Relaxed structures: CdZnGe4O10

Biaxial strain was applied to CdZnGe4O10 in the (001) plane. Positive strain is tensile. Indices refer to the conventional cell of the ordered crystal (Amm2). The atoms and the rest of the lattice relaxed, so that the only stress is the imposed one.

CdZnGe4O10 (Amm2), relaxed in PBEsol (GPAW):
{"group": "Amm2", "cell": {"a": 10.101, "b": 3.573, "c": 10.014}, "sites": [["Cd", "2b", 0.5, 0, 0.1896], ["Ge", "4c", 0.1796, 0, 0.1263], ["Ge", "4c", 0.3064, 0, 0.8711], ["O", "2a", 0, 0, 0.2032], ["O", "2b", 0.5, 0, 0.8174], ["O", "4c", 0.1349, 0, 0.9483], ["O", "4c", 0.1922, 0, 0.6871], ["O", "4c", 0.2932, 0, 0.3105], ["O", "4c", 0.3479, 0, 0.0469], ["Zn", "2a", 0, 0, 0.8097]]}

CdZnGe4O10 (Amm2), relaxed in LDA (CP2K) (doubtful: it relaxed to a cell whose proportions differ from the given one's by over 8%):
{"group": "Amm2", "cell": {"a": 10.169, "b": 3.323, "c": 10.352}, "sites": [["Cd", "2b", 0.5, 0, 0.1882], ["Ge", "4c", 0.1711, 0, 0.1131], ["Ge", "4c", 0.3165, 0, 0.8847], ["O", "2a", 0, 0, 0.192], ["O", "2b", 0.5, 0, 0.8312], ["O", "4c", 0.1378, 0, 0.9432], ["O", "4c", 0.1872, 0, 0.6802], ["O", "4c", 0.3015, 0, 0.3165], ["O", "4c", 0.3445, 0, 0.0518], ["Zn", "2a", 0, 0, 0.8094]]}

CdZnGe4O10 (Amm2), -0.8% biaxial strain in the (001) plane, relaxed in PBEsol (GPAW):
{"group": "Amm2", "cell": {"a": 10.02, "b": 3.547, "c": 10.11}, "sites": [["Cd", "2b", 0.5, 0, 0.1905], ["Ge", "4c", 0.1791, 0, 0.1246], ["Ge", "4c", 0.3076, 0, 0.8728], ["O", "2a", 0, 0, 0.2019], ["O", "2b", 0.5, 0, 0.8191], ["O", "4c", 0.1346, 0, 0.9479], ["O", "4c", 0.1921, 0, 0.6863], ["O", "4c", 0.2938, 0, 0.3111], ["O", "4c", 0.3488, 0, 0.0471], ["Zn", "2a", 0, 0, 0.8088]]}

CdZnGe4O10 (Amm2), -0.8% biaxial strain in the (001) plane, relaxed in LDA (CP2K) (doubtful: it relaxed to a cell whose proportions differ from the given one's by over 8%):
{"group": "Amm2", "cell": {"a": 10.087, "b": 3.296, "c": 10.453}, "sites": [["Cd", "2b", 0.5, 0, 0.1891], ["Ge", "4c", 0.1708, 0, 0.1117], ["Ge", "4c", 0.3173, 0, 0.8862], ["O", "2a", 0, 0, 0.1911], ["O", "2b", 0.5, 0, 0.8322], ["O", "4c", 0.1373, 0, 0.9434], ["O", "4c", 0.1879, 0, 0.6793], ["O", "4c", 0.3013, 0, 0.3173], ["O", "4c", 0.3456, 0, 0.0516], ["Zn", "2a", 0, 0, 0.8089]]}

CdZnGe4O10 (Amm2), -1.6% biaxial strain in the (001) plane, relaxed in PBEsol (GPAW):
{"group": "Amm2", "cell": {"a": 9.939, "b": 3.518, "c": 10.217}, "sites": [["Cd", "2b", 0.5, 0, 0.1914], ["Ge", "4c", 0.1784, 0, 0.1226], ["Ge", "4c", 0.3089, 0, 0.8749], ["O", "2a", 0, 0, 0.2005], ["O", "2b", 0.5, 0, 0.8207], ["O", "4c", 0.1341, 0, 0.9475], ["O", "4c", 0.192, 0, 0.6853], ["O", "4c", 0.2944, 0, 0.312], ["O", "4c", 0.3497, 0, 0.0475], ["Zn", "2a", 0, 0, 0.8079]]}

CdZnGe4O10 (Amm2), -1.6% biaxial strain in the (001) plane, relaxed in LDA (CP2K) (doubtful: it relaxed to a cell whose proportions differ from the given one's by over 8%):
{"group": "Amm2", "cell": {"a": 10.006, "b": 3.27, "c": 10.555}, "sites": [["Cd", "2b", 0.5, 0, 0.1898], ["Ge", "4c", 0.1707, 0, 0.1104], ["Ge", "4c", 0.3179, 0, 0.8875], ["O", "2a", 0, 0, 0.1904], ["O", "2b", 0.5, 0, 0.833], ["O", "4c", 0.1366, 0, 0.9438], ["O", "4c", 0.1889, 0, 0.6783], ["O", "4c", 0.3008, 0, 0.318], ["O", "4c", 0.3469, 0, 0.0511], ["Zn", "2a", 0, 0, 0.8085]]}

CdZnGe4O10 (Amm2), -2.4% biaxial strain in the (001) plane, relaxed in PBEsol (GPAW):
{"group": "Amm2", "cell": {"a": 9.858, "b": 3.489, "c": 10.336}, "sites": [["Cd", "2b", 0.5, 0, 0.1924], ["Ge", "4c", 0.1776, 0, 0.1204], ["Ge", "4c", 0.3102, 0, 0.8771], ["O", "2a", 0, 0, 0.1992], ["O", "2b", 0.5, 0, 0.8223], ["O", "4c", 0.1336, 0, 0.9471], ["O", "4c", 0.192, 0, 0.684], ["O", "4c", 0.2949, 0, 0.3131], ["O", "4c", 0.3508, 0, 0.0478], ["Zn", "2a", 0, 0, 0.807]]}

CdZnGe4O10 (Amm2), -2.4% biaxial strain in the (001) plane, relaxed in LDA (CP2K) (doubtful: it relaxed to a cell whose proportions differ from the given one's by over 8%):
{"group": "Amm2", "cell": {"a": 9.925, "b": 3.243, "c": 10.657}, "sites": [["Cd", "2b", 0.5, 0, 0.1904], ["Ge", "4c", 0.1707, 0, 0.1093], ["Ge", "4c", 0.3183, 0, 0.8887], ["O", "2a", 0, 0, 0.1901], ["O", "2b", 0.5, 0, 0.8335], ["O", "4c", 0.1359, 0, 0.9443], ["O", "4c", 0.1902, 0, 0.6773], ["O", "4c", 0.3, 0, 0.3186], ["O", "4c", 0.3482, 0, 0.0506], ["Zn", "2a", 0, 0, 0.8084]]}

CdZnGe4O10 (Amm2), -2.4% biaxial strain in the (001) plane, other dimensions held, relaxed in PBEsol (GPAW):
{"group": "Amm2", "cell": {"a": 9.858, "b": 3.489, "c": 10.012}, "sites": [["Cd", "2b", 0.5, 0, 0.1912], ["Ge", "4c", 0.1789, 0, 0.1242], ["Ge", "4c", 0.308, 0, 0.8728], ["O", "2a", 0, 0, 0.202], ["O", "2b", 0.5, 0, 0.8207], ["O", "4c", 0.1333, 0, 0.9479], ["O", "4c", 0.1932, 0, 0.6858], ["O", "4c", 0.293, 0, 0.3113], ["O", "4c", 0.3502, 0, 0.047], ["Zn", "2a", 0, 0, 0.8079]]}

CdZnGe4O10 (Amm2), -2.4% biaxial strain in the (001) plane, other dimensions held, relaxed in LDA (CP2K) (doubtful: it relaxed to a cell whose proportions differ from the given one's by over 8%):
{"group": "Amm2", "cell": {"a": 9.925, "b": 3.243, "c": 10.352}, "sites": [["Cd", "2b", 0.5, 0, 0.1889], ["Ge", "4c", 0.1714, 0, 0.1122], ["Ge", "4c", 0.3167, 0, 0.8854], ["O", "2a", 0, 0, 0.1912], ["O", "2b", 0.5, 0, 0.8331], ["O", "4c", 0.1359, 0, 0.944], ["O", "4c", 0.1898, 0, 0.6805], ["O", "4c", 0.2995, 0, 0.3159], ["O", "4c", 0.3469, 0, 0.0508], ["Zn", "2a", 0, 0, 0.8091]]}
